Relaxed structures: RuPdZn2

Biaxial strain was applied to RuPdZn2 in the (010) plane. Positive strain is tensile. Indices refer to the conventional cell of the ordered crystal (Pmm2). On the hexagonal axes of the simpler crystal in which Ru and Pd aren't told apart, (010) is of the type {0001}. The atoms and the rest of the lattice relaxed, so that the only stress is the imposed one.

RuPdZn2 (Pmm2), -0.5% biaxial strain in the (010) plane, relaxed in LDA (VASP):
{"group": "Pmm2", "cell": {"a": 2.641, "b": 4.156, "c": 4.844}, "sites": [["Pd", "1c", 0.5, 0, 0.1605], ["Ru", "1a", 0, 0, 0.6608], ["Zn", "1b", 0, 0.5, 0.3431], ["Zn", "1d", 0.5, 0.5, 0.8356]]}

RuPdZn2 (Pmm2), +0.5% biaxial strain in the (010) plane, relaxed in LDA (VASP):
{"group": "Pmm2", "cell": {"a": 2.667, "b": 4.119, "c": 4.892}, "sites": [["Pd", "1c", 0.5, 0, 0.1605], ["Ru", "1a", 0, 0, 0.661], ["Zn", "1b", 0, 0.5, 0.3436], ["Zn", "1d", 0.5, 0.5, 0.8349]]}

RuPdZn2 (Pmm2), +1% biaxial strain in the (010) plane, relaxed in LDA (VASP):
{"group": "Pmm2", "cell": {"a": 2.68, "b": 4.1, "c": 4.917}, "sites": [["Pd", "1c", 0.5, 0, 0.1605], ["Ru", "1a", 0, 0, 0.6612], ["Zn", "1b", 0, 0.5, 0.3438], ["Zn", "1d", 0.5, 0.5, 0.8345]]}

RuPdZn2 (Pmm2), +1% biaxial strain in the (010) plane, other dimensions held, relaxed in LDA (VASP):
{"group": "Pmm2", "cell": {"a": 2.68, "b": 4.137, "c": 4.917}, "sites": [["Pd", "1c", 0.5, 0, 0.1605], ["Ru", "1a", 0, 0, 0.6611], ["Zn", "1b", 0, 0.5, 0.3441], ["Zn", "1d", 0.5, 0.5, 0.8343]]}
